Trigonal Ca2CdTeO6 from first principles

This crystal was built from Mg2CdTeO6 (R3) by replacing Mg by Ca.

The geometry is from r2SCAN (our DFT code, 500 eV cutoff) under symmetry constraints. Single-point runs followed with the hybrid HSE06 (our DFT code). Values from PBEsol (our DFT code) follow a separate relaxation.

Computing times, on virtual CPUs of a shared AMD EPYC server
Method | k-points | One run
r2SCAN (our DFT code) | 6×6×6 | 60 s on 1 CPU
PBEsol (our DFT code) | 6×6×6 | 38 s on 1 CPU
r2SCAN-L (VASP) | 6×6×6 | not given
r2SCAN+D4 (our DFT code) | 6×6×6 | 38 s on 1 CPU
DD-PBE0 (our DFT code) | 3×3×3 | 42 s on 1 CPU
HSE06 (our DFT code) | 3×3×3 | 43 s on 1 CPU
RPA@r2SCAN (VASP) | n/a | not given
HSE06+BSE (VASP) | 6×6×6 | not given
One run is the wall time to compute the 10-atom cell from scratch, at fixed geometry with those k-points, plus any analysis of its bands, orbitals and charges, which differs between methods. One run of DD-PBE0 (our DFT code) leaves out the run for its permittivity. Semilocal runs correct the energies, forces and stresses of HSE06 (our DFT code) for a coarse k-mesh, and a single run's time leaves them out. The time of a method with +BSE in its name includes its semilocal bands and screening, but not the run whose gap it borrows. The RPA's time for a cell covers about twenty starts of its program, on the primitive cell and several k-meshes, which count as one run.

Spin-orbit coupling is left out of the properties listed below, though the crystal holds Te. The HSE06 k-mesh is coarse, which can put its gap about 0.05 eV off.

Band gap (eV): r2SCAN gives 2.74, HSE06 gives 3.74, PBEsol gives 2.05
Formation energy (eV/atom): r2SCAN gives −2.154, PBEsol gives −2.013
Volume per atom (Å³): r2SCAN gives 13.20, PBEsol gives 13.17
Mean static permittivity: r2SCAN gives 12.2, PBEsol gives 12.9
Bulk modulus (GPa): PBEsol gives 114
Harmonic-mean electron mass (m_e): r2SCAN gives 0.427, HSE06 gives 0.406, PBEsol gives 0.437

In r2SCAN the gap is indirect; the valence edge is mainly O p. Excitons were added by the Bethe-Salpeter equation (HSE06+BSE, in VASP), on r2SCAN bands moved rigidly to the gap of HSE06. The equation's k-mesh and limited bands can put its refractive index 5% off, or 10% near the absorption edge. HSE06's gap is often 1 to 3 eV too narrow in a wide-gap crystal, and about 1 eV in a thin film, which puts the excitons too low by as much, and an index up to 15% too high. In HSE06+BSE, the mean refractive index at 589 nm is 2.01.

At 0 K, r2SCAN finds no imaginary vibration at the zone centre. The RPA's numerical error is about 5 meV per atom in a crystal with a clear gap and 15 in one without, or at times three times that, so it doesn't resolve smaller differences. In RPA@r2SCAN (VASP), at the r2SCAN geometry, this crystal's formation energy from the elements is −2.183 eV/atom.

The crystal is trigonal (R3). Its primitive cell in JSON:
{"lattice_angstrom": [[2.8362, 1.6375, 4.7367], [-2.8362, 1.6375, 4.7367], [0.0, -3.2749, 4.7367]], "species": ["O", "O", "O", "O", "O", "O", "Ca", "Ca", "Cd", "Te"], "fractional": [[0.9779, 0.1789, 0.5483], [0.1789, 0.5483, 0.9779], [0.5483, 0.9779, 0.1789], [0.1061, 0.6416, 0.4246], [0.6416, 0.4246, 0.1061], [0.4246, 0.1061, 0.6416], [0.0222, 0.0222, 0.0222], [0.5269, 0.5269, 0.5269], [0.7947, 0.7947, 0.7947], [0.3059, 0.3059, 0.3059]]}